Crystal record: Fe3BP (Cmcm)

The starting structure is that of V3CP (Cmcm), with V replaced by Fe, and C replaced by B.

Method
VASP relaxed the atoms and the lattice in PBE, with PBE PAW potentials (B, P, Fe_pv), a 520 eV cutoff, Gaussian smearing of 0.1 eV and 9×9×4 k-points along the computed cell's own vectors. The spins are collinear and spin–orbit coupling is left out, so no moment has an orbital part. An atom's moment is the part within a sphere round it, so the atoms' moments needn't add up to the cell's. In a test, such moments on V to Ni lay typically 0.2 to 0.4 μB from measured ordered moments. In a test, a search of spin orders like the one below ended with antiparallel spins for three in four known antiferromagnets, and with parallel ones for seven in eight ferromagnets.

Computing times, on virtual CPUs of a shared Intel Xeon server
Method | k-points | Work | Runs | Total CPU time
PBE (VASP) | 9×9×4 | 1 cell of 10 atoms, relaxed | 7 | 34 h
A total includes any relaxation, mostly from another method's geometry, and further runs for band edges, spin states, other properties or references, whose cells and meshes can differ.

A machine-learned potential finds that the relaxed structure, once disturbed, distorts and gains about 46 meV per atom or more. The PBE formation energy is against the pure elements, each relaxed by the same method, and has no fitted corrections. In a test on known compounds, such values lay typically 0.05 eV per atom from measured enthalpies, and over 0.18 in one case of ten. It doesn't show whether the crystal is stable against other compounds.

Results
Property | Method and value
Net spin moment of the 10-atom cell | PBE gives 7.32 μB
Formation energy | PBE gives −0.273 eV/atom
Volume | PBE gives 10.05 Å³ per atom

In PBE the state given has parallel spins, and no gap or one of under 0.1 eV. Its spins started with sizes of 3 μB on Fe. The crystal was first relaxed from a start with parallel spins, and two other patterns of signs were then tried at that geometry. The first state is the one given. The nearest other had antiparallel spins that cancel, and lay 37 meV per atom of Fe above it. An order that wasn't tried may lie lower. The relaxation kept the symmetry of the atoms and their starting spins. Any distortions of under 0.02 Å were then averaged out.

Structure
The crystal is orthorhombic (Cmcm). Its 10-atom cell in JSON:
{"lattice_angstrom": [[1.6685, -4.3716, 0.0], [1.6685, 4.3716, 0.0], [0.0, 0.0, 6.8911]], "species": ["B", "B", "P", "P", "Fe", "Fe", "Fe", "Fe", "Fe", "Fe"], "fractional": [[0.0, 0.0, 0.5], [0.0, 0.0, 0.0], [0.238, 0.762, 0.25], [0.762, 0.238, 0.75], [0.6348, 0.3652, 0.4432], [0.3652, 0.6348, 0.5568], [0.6348, 0.3652, 0.0568], [0.3652, 0.6348, 0.9432], [0.9056, 0.0944, 0.25], [0.0944, 0.9056, 0.75]]}

Spin moments in μB, in the same order of atoms:
PBE: −0.09 −0.09 −0.05 −0.05 1.47 1.47 1.47 1.47 0.97 0.97